Crystal record: YScGa2O6 (P-3)

This crystal was derived from YGaO3 (P63cm) by replacing 50% of the Y by Sc in an ordered pattern.

Method
We optimised the atoms and lattice with plane-wave HSE06 in VASP, keeping the symmetry. We then ran SCAN (VASP) on the result. For comparison we relaxed it with r2SCAN (VASP) and the machine-learned potential MACE-MPA-0.

Computing times, on virtual CPUs of a shared Intel Xeon server
Method | k-points | One run
HSE06 (VASP) | 2×2×1 | 6.5 min on 16 CPUs
r2SCAN (VASP) | 4×4×2 | 4.1 min on 8 CPUs
SCAN (VASP) | 4×4×2 | 7.1 min on 4 CPUs
TASK (VASP) | 4×4×2 | 6.1 min on 4 CPUs
DSH (VASP) | 3×3×1 | 16 min on 16 CPUs
MACE-MPA-0 | n/a | 1 s on 1 CPU
One run is the wall time to compute the 30-atom cell from scratch, at fixed geometry with those k-points, plus any analysis of its bands, orbitals and charges, which differs between methods. One run of DSH (VASP) leaves out the run for its permittivity. Semilocal runs correct the energies, forces and stresses of HSE06 (VASP) for a coarse k-mesh, and a single run's time leaves them out.

The HSE06 k-mesh is coarse, which can put its gap about 0.1 eV off.

Structure
data_YScGa2O6
_symmetry_space_group_name_H-M 'P-3'
_symmetry_Int_Tables_number 147
_cell_length_a 5.871
_cell_length_b 5.871
_cell_length_c 11.61
_cell_angle_alpha 90
_cell_angle_beta 90
_cell_angle_gamma 120
loop_
_atom_site_label
_atom_site_fract_x
_atom_site_fract_y
_atom_site_fract_z
O1 0.3333 0.6667 0.2722
O2 0.6667 0.3333 0.2301
O3 0 0 0.2305
O4 0.0241 0.364 0.0835
O5 0.3288 0.0284 0.4108
Ga1 0.3326 0.0008 0.2463
Sc1 0.6667 0.3333 0.0186
Y1 0.3333 0.6667 0.4787
Sc2 0 0 0.5
Y2 0 0 0

Ga has 5 O at 1.90 to 1.99 Å.

Stability
At 0 K, MACE-MPA-0 finds no imaginary vibration at the zone centre.

Properties
Property | Method and value
Band gap (eV) | HSE06 gives 4.68, r2SCAN gives 3.51, SCAN gives 3.48
Formation energy (eV/atom) | HSE06 gives −2.903, r2SCAN gives −3.024, MACE-MPA-0 gives −2.873
Volume per atom (Å³) | HSE06 gives 11.55, r2SCAN gives 11.61, MACE-MPA-0 gives 11.96
Bulk modulus (GPa) | MACE-MPA-0 gives 164
Harmonic-mean electron mass (m_e) | r2SCAN gives 0.407
Harmonic-mean hole mass (m_e) | r2SCAN gives 1.74

In HSE06 the gap is direct; the valence edge is mainly O p; the conduction edge is mainly Ga s and O s.